Relaxed structures from a DFT study of Ca on Zn's site in ZnO (P63mc); neutral

They can include metastable forms, forms that only their symmetry keeps from distorting, and reference structures, such as a clean host or a free molecule. Many lattices were held, and may come from another functional.

A supercell with the defect (1 Ca, 36 O and 35 Zn atoms), relaxed in r2SCAN:
72
Lattice="9.7223 0 0 4.8612 8.4198 0 0 0 10.4402" pbc="T T T"
Zn 3.281 1.866 0.005
Zn 6.448 1.867 0.004
Zn 8.093 4.715 0.004
Zn 11.359 4.715 0.005
Zn 6.509 7.458 0.005
Zn 12.943 7.458 0.005
O 3.231 1.866 1.988
O 6.487 1.866 1.987
O 4.859 4.676 1.973
O 8.106 4.671 1.987
O 11.333 4.671 1.988
O 6.478 7.491 1.987
O 9.72 7.483 1.965
O 12.962 7.491 1.987
O 9.72 1.87 2.185
Zn 4.858 0.929 2.6
Zn 3.239 3.741 2.603
Zn 6.476 3.741 2.603
Zn 4.858 6.544 2.603
Zn 8.103 6.549 2.6
Zn 11.335 6.549 2.6
Zn 1.634 0.923 2.682
Zn 8.082 0.923 2.682
Zn 9.719 3.76 2.682
O 4.864 0.933 4.575
O 3.251 3.749 4.579
O 6.476 3.749 4.579
O 4.864 6.542 4.579
O 8.109 6.554 4.575
O 11.341 6.553 4.575
O 1.63 0.933 4.654
O 8.097 0.933 4.654
O 9.725 3.753 4.654
Zn 3.262 1.885 5.215
Zn 6.466 1.886 5.215
Zn 4.864 4.68 5.231
Zn 8.086 4.691 5.215
Zn 11.365 4.691 5.215
Zn 6.484 7.465 5.215
Zn 9.726 7.487 5.215
Zn 12.967 7.465 5.215
Zn 9.726 1.873 5.26
O 3.259 1.885 7.184
O 6.457 1.885 7.184
O 4.858 4.675 7.209
O 8.074 4.686 7.184
O 11.364 4.686 7.184
O 6.475 7.455 7.184
O 9.719 7.482 7.192
O 12.964 7.455 7.184
O 9.719 1.869 7.269
Zn 1.66 0.907 7.779
Zn 4.857 0.931 7.829
Zn 8.054 0.907 7.778
Zn 3.238 3.74 7.839
Zn 6.477 3.74 7.838
Zn 9.718 3.789 7.779
Zn 4.857 6.544 7.839
Zn 8.1 6.547 7.829
Zn 11.337 6.547 7.83
O 1.794 0.839 9.733
O 7.933 0.838 9.732
O 9.725 3.941 9.733
O 4.864 0.93 9.8
O 3.24 3.741 9.823
O 6.488 3.742 9.823
O 4.864 6.555 9.823
O 8.111 6.555 9.8
O 11.339 6.554 9.8
Ca 9.725 1.873 10.413
Zn 4.865 4.68 10.435
Zn 9.726 7.487 10.422

A supercell with the defect (1 Ca, 96 O and 95 Zn atoms), relaxed in r2SCAN:
192
Lattice="12.9631 0 0 6.4815 11.2264 0 0 0 15.6603" pbc="T T T"
Zn 3.302 1.862 0
Zn 6.482 1.883 0.011
Zn 9.662 1.862 -0.001
Zn 4.862 4.678 -0.001
Zn 8.103 4.678 -0.001
Zn 11.321 4.736 0
Zn 14.606 4.735 0
Zn 6.482 7.484 0
Zn 9.713 7.479 0.011
Zn 16.214 7.479 0.01
Zn 8.141 10.242 0
Zn 17.786 10.243 -0.001
O 3.239 1.869 1.983
O 6.481 1.873 1.99
O 9.723 1.869 1.983
O 4.858 4.675 1.981
O 8.104 4.676 1.981
O 11.344 4.677 1.984
O 14.581 4.677 1.983
O 6.481 7.487 1.982
O 9.72 7.483 1.99
O 12.962 7.481 1.978
O 16.205 7.482 1.99
O 8.102 10.292 1.983
O 11.34 10.291 1.978
O 14.585 10.291 1.978
O 17.823 10.292 1.983
O 12.962 1.87 2.159
Zn 4.861 0.933 2.614
Zn 8.1 0.933 2.614
Zn 3.237 3.74 2.614
Zn 6.481 3.744 2.61
Zn 9.724 3.74 2.614
Zn 4.863 6.546 2.61
Zn 8.098 6.546 2.61
Zn 11.343 6.55 2.614
Zn 14.582 6.55 2.613
Zn 6.481 9.357 2.614
Zn 9.724 9.355 2.614
Zn 12.962 9.355 2.6
Zn 16.201 9.354 2.614
Zn 1.638 0.924 2.662
Zn 11.322 0.924 2.662
Zn 12.962 3.763 2.662
O 1.634 0.929 4.636
O 4.862 0.937 4.593
O 8.102 0.937 4.593
O 11.33 0.929 4.636
O 3.24 3.742 4.596
O 6.482 3.744 4.59
O 9.724 3.742 4.596
O 12.964 3.757 4.636
O 4.863 6.548 4.589
O 8.101 6.549 4.589
O 11.342 6.549 4.593
O 14.585 6.549 4.593
O 6.482 9.357 4.596
O 9.722 9.355 4.593
O 12.964 9.356 4.582
O 16.205 9.355 4.593
Zn 3.25 1.875 5.239
Zn 6.482 1.873 5.217
Zn 9.715 1.876 5.239
Zn 12.964 1.871 5.22
Zn 4.863 4.679 5.217
Zn 8.101 4.679 5.218
Zn 11.336 4.684 5.239
Zn 14.591 4.684 5.239
Zn 6.482 7.483 5.217
Zn 9.721 7.484 5.217
Zn 12.964 7.487 5.215
Zn 16.206 7.484 5.217
Zn 8.104 10.282 5.239
Zn 11.345 10.29 5.215
Zn 14.583 10.29 5.215
Zn 17.824 10.282 5.239
O 3.241 1.87 7.218
O 6.481 1.873 7.197
O 9.721 1.87 7.218
O 12.962 1.871 7.209
O 4.863 4.679 7.196
O 8.098 4.679 7.196
O 11.343 4.678 7.218
O 14.582 4.678 7.217
O 6.481 7.48 7.196
O 9.719 7.483 7.196
O 12.962 7.487 7.194
O 16.205 7.483 7.197
O 8.102 10.29 7.217
O 11.344 10.289 7.194
O 14.581 10.289 7.194
O 17.823 10.29 7.217
Zn 1.615 0.938 7.842
Zn 4.865 0.931 7.825
Zn 8.096 0.931 7.826
Zn 11.347 0.938 7.842
Zn 3.246 3.745 7.827
Zn 6.481 3.743 7.83
Zn 9.715 3.746 7.827
Zn 12.962 3.736 7.842
Zn 4.861 6.548 7.829
Zn 8.1 6.548 7.829
Zn 11.342 6.554 7.825
Zn 14.582 6.555 7.825
Zn 6.481 9.347 7.827
Zn 9.727 9.352 7.825
Zn 12.962 9.355 7.828
Zn 16.198 9.353 7.825
O 1.613 0.941 9.83
O 4.867 0.932 9.803
O 8.097 0.932 9.803
O 11.351 0.941 9.83
O 3.25 3.747 9.803
O 6.482 3.744 9.809
O 9.714 3.748 9.804
O 12.964 3.734 9.83
O 4.863 6.548 9.808
O 8.101 6.548 9.808
O 11.344 6.556 9.803
O 14.583 6.556 9.803
O 6.482 9.346 9.803
O 9.73 9.353 9.803
O 12.964 9.356 9.806
O 16.198 9.354 9.803
Zn 3.252 1.876 10.418
Zn 6.482 1.873 10.435
Zn 9.713 1.877 10.418
Zn 4.865 4.68 10.444
Zn 8.1 4.68 10.445
Zn 11.335 4.685 10.418
Zn 14.594 4.684 10.418
Zn 6.482 7.482 10.444
Zn 9.722 7.484 10.434
Zn 12.964 7.487 10.437
Zn 16.206 7.484 10.434
Zn 8.104 10.281 10.418
Zn 11.345 10.29 10.437
Zn 14.583 10.291 10.437
Zn 17.824 10.281 10.418
Zn 12.964 1.872 10.49
O 3.264 1.883 12.395
O 6.481 1.876 12.411
O 9.698 1.884 12.395
O 4.863 4.679 12.424
O 8.099 4.679 12.425
O 11.319 4.692 12.395
O 14.606 4.692 12.395
O 6.481 7.481 12.424
O 9.717 7.481 12.411
O 12.962 7.485 12.416
O 16.208 7.481 12.411
O 8.102 10.263 12.395
O 11.343 10.29 12.416
O 14.583 10.291 12.416
O 17.823 10.263 12.394
O 12.963 1.871 12.501
Zn 1.672 0.905 13.002
Zn 4.868 0.934 13.045
Zn 8.093 0.935 13.045
Zn 11.289 0.905 13.001
Zn 3.241 3.742 13.049
Zn 6.481 3.74 13.05
Zn 9.72 3.743 13.049
Zn 12.962 3.802 13.002
Zn 4.859 6.549 13.049
Zn 8.102 6.549 13.049
Zn 11.338 6.555 13.044
Zn 14.586 6.555 13.044
Zn 9.726 9.348 13.044
Zn 16.199 9.349 13.044
Zn 6.481 9.353 13.048
Zn 12.962 9.355 13.048
O 1.811 0.826 14.957
O 11.153 0.826 14.957
O 4.902 0.928 15.022
O 8.062 0.927 15.022
O 3.237 3.74 15.036
O 6.482 3.748 15.033
O 9.728 3.74 15.036
O 12.964 3.962 14.957
O 4.866 6.546 15.032
O 8.098 6.546 15.032
O 11.331 6.588 15.021
O 14.597 6.588 15.021
O 9.751 9.325 15.021
O 16.177 9.325 15.021
O 6.482 9.36 15.036
O 12.964 9.356 15.026
Ca 12.963 1.871 15.603
Zn 12.964 7.489 15.653
Zn 11.347 10.289 15.653
Zn 14.58 10.289 15.653

A supercell with the defect (1 Ca, 36 O and 35 Zn atoms), relaxed in HSE06 with r2SCAN's correction to the forces for the k-mesh:
72
Lattice="9.7644 0 0 4.8822 8.4562 0 0 0 10.4873" pbc="T T T"
Zn 3.293 1.873 0.001
Zn 6.476 1.873 0.002
Zn 8.13 4.735 0.001
Zn 11.404 4.735 0.001
Zn 6.538 7.492 0.001
Zn 12.996 7.492 0.001
O 3.246 1.874 1.996
O 6.515 1.874 1.996
O 4.88 4.696 1.983
O 8.142 4.692 1.995
O 11.383 4.692 1.996
O 6.507 7.523 1.995
O 9.762 7.515 1.978
O 13.018 7.523 1.996
O 9.763 1.878 2.185
Zn 4.88 0.934 2.613
Zn 3.253 3.757 2.614
Zn 6.506 3.757 2.614
Zn 4.879 6.573 2.614
Zn 8.138 6.577 2.613
Zn 11.386 6.577 2.613
Zn 1.641 0.928 2.69
Zn 8.119 0.928 2.69
Zn 9.762 3.775 2.69
O 4.884 0.938 4.598
O 3.263 3.764 4.601
O 6.505 3.764 4.601
O 4.884 6.571 4.601
O 8.142 6.58 4.598
O 11.39 6.58 4.598
O 1.637 0.936 4.672
O 8.131 0.936 4.672
O 9.766 3.769 4.672
Zn 3.274 1.892 5.24
Zn 6.495 1.892 5.24
Zn 8.122 4.709 5.24
Zn 11.412 4.709 5.24
Zn 6.512 7.499 5.24
Zn 9.767 7.519 5.237
Zn 13.022 7.499 5.24
Zn 9.767 1.881 5.277
Zn 4.885 4.7 5.25
O 3.272 1.892 7.219
O 6.488 1.892 7.218
O 4.88 4.696 7.24
O 8.112 4.706 7.218
O 11.412 4.706 7.219
O 6.504 7.491 7.218
O 9.762 7.515 7.224
O 13.02 7.491 7.218
O 9.762 1.877 7.296
Zn 1.665 0.914 7.819
Zn 8.093 0.914 7.818
Zn 9.762 3.804 7.818
Zn 4.879 0.935 7.863
Zn 3.253 3.757 7.872
Zn 6.505 3.757 7.872
Zn 4.879 6.573 7.872
Zn 8.136 6.576 7.863
Zn 11.387 6.576 7.863
O 1.788 0.849 9.783
O 7.979 0.849 9.782
O 4.884 0.933 9.845
O 9.766 3.943 9.783
O 8.146 6.582 9.845
O 11.387 6.582 9.845
O 3.253 3.758 9.867
O 6.515 3.758 9.867
O 4.884 6.583 9.867
Ca 9.766 1.881 10.465
Zn 4.885 4.7 10.483
Zn 9.767 7.519 10.471

A supercell with the defect (1 Ca, 36 O and 35 Zn atoms), relaxed in PBEsol with r2SCAN's correction to the forces for the k-mesh:
72
Lattice="9.708 0 0 4.854 8.4074 0 0 0 10.449" pbc="T T T"
Zn 3.274 1.865 0.005
Zn 6.442 1.865 0.005
Zn 8.083 4.708 0.005
Zn 11.341 4.707 0.005
Zn 6.5 7.45 0.005
Zn 12.925 7.45 0.005
O 3.225 1.863 1.986
O 6.476 1.863 1.986
O 4.851 4.668 1.974
O 8.093 4.664 1.986
O 11.317 4.664 1.986
O 6.468 7.479 1.986
O 9.705 7.471 1.967
O 12.942 7.479 1.986
O 9.705 1.866 2.18
Zn 4.85 0.927 2.605
Zn 3.234 3.734 2.607
Zn 6.466 3.735 2.608
Zn 4.85 6.534 2.608
Zn 8.089 6.538 2.604
Zn 11.319 6.538 2.605
Zn 1.631 0.921 2.682
Zn 8.069 0.921 2.682
Zn 9.704 3.753 2.682
O 4.857 0.932 4.578
O 3.246 3.743 4.582
O 6.468 3.743 4.582
O 4.857 6.533 4.582
O 8.097 6.544 4.578
O 11.325 6.544 4.578
O 1.628 0.932 4.653
O 8.084 0.932 4.653
O 9.711 3.748 4.653
Zn 3.257 1.882 5.222
Zn 6.458 1.883 5.222
Zn 4.858 4.674 5.236
Zn 8.076 4.684 5.222
Zn 11.348 4.684 5.222
Zn 6.475 7.456 5.222
Zn 9.712 7.477 5.221
Zn 12.948 7.455 5.222
Zn 9.711 1.871 5.26
O 3.252 1.881 7.189
O 6.448 1.881 7.19
O 4.851 4.668 7.213
O 8.063 4.678 7.19
O 11.346 4.678 7.19
O 6.465 7.445 7.19
O 12.944 7.445 7.189
O 9.705 7.471 7.196
O 9.704 1.865 7.264
Zn 1.654 0.908 7.79
Zn 4.849 0.928 7.837
Zn 8.045 0.907 7.789
Zn 3.233 3.734 7.847
Zn 6.467 3.734 7.847
Zn 9.704 3.779 7.79
Zn 4.85 6.534 7.847
Zn 8.088 6.537 7.837
Zn 11.32 6.537 7.837
O 1.782 0.843 9.742
O 7.931 0.843 9.742
O 9.711 3.925 9.742
O 4.857 0.929 9.807
O 3.236 3.737 9.829
O 6.479 3.737 9.829
O 4.857 6.546 9.829
O 8.1 6.546 9.806
O 11.322 6.546 9.807
Ca 9.711 1.871 10.432
Zn 4.858 4.674 10.448
Zn 9.712 7.477 10.435
